Relaxed structures: Tl4V2O7

A uniaxial stress strained Tl4V2O7 along [1-100]. Positive strain is tensile. The atoms and the rest of the lattice relaxed, so that the only stress is the imposed one.

Tl4V2O7 (P-3m1), -1% uniaxial strain along [1-100], relaxed in PBE:
{"group": "C2/m", "cell": {"a": 10.418, "b": 6.125, "c": 7.921, "beta": 90.02}, "sites": [["O", "2c", 0, 0, 0.5], ["O", "4i", 0.1525, 0, 0.2003], ["O", "8j", 0.0803, 0.2279, 0.7969], ["Tl", "4i", 0.1676, 0.5, 0.5905], ["Tl", "4i", 0.1697, 0.5, 0.0752], ["V", "4i", 0.002, 0, 0.729]]}

Tl4V2O7 (P-3m1), +1% uniaxial strain along [1-100], relaxed in PBE:
{"group": "C2/m", "cell": {"a": 10.629, "b": 6.033, "c": 7.911, "beta": 90.13}, "sites": [["O", "2c", 0, 0, 0.5], ["O", "4i", 0.1546, 0, 0.7962], ["O", "8j", 0.073, 0.2322, 0.2012], ["Tl", "4i", 0.1635, 0.5, 0.9249], ["Tl", "4i", 0.1658, 0.5, 0.409], ["V", "4i", 0.0021, 0, 0.7293]]}

Tl4V2O7 (P-3m1), +2% uniaxial strain along [1-100], relaxed in PBE:
{"group": "C2/m", "cell": {"a": 10.734, "b": 5.995, "c": 7.916, "beta": 90.3}, "sites": [["O", "2c", 0, 0, 0.5], ["O", "4i", 0.1559, 0, 0.7941], ["O", "8j", 0.0691, 0.2341, 0.2006], ["Tl", "4i", 0.1603, 0.5, 0.925], ["Tl", "4i", 0.1647, 0.5, 0.4084], ["V", "4i", 0.0044, 0, 0.7291]]}

Tl4V2O7 (P-3m1), +2% uniaxial strain along [1-100], other dimensions held, relaxed in PBE:
{"group": "C2/m", "cell": {"a": 10.734, "b": 6.076, "c": 7.914, "beta": 90.0}, "sites": [["O", "2c", 0, 0, 0.5], ["O", "4i", 0.154, 0, 0.7948], ["O", "8j", 0.0715, 0.2312, 0.2012], ["Tl", "4i", 0.1621, 0.5, 0.9262], ["Tl", "4i", 0.1649, 0.5, 0.4068], ["V", "4i", 0.0027, 0, 0.7292]]}
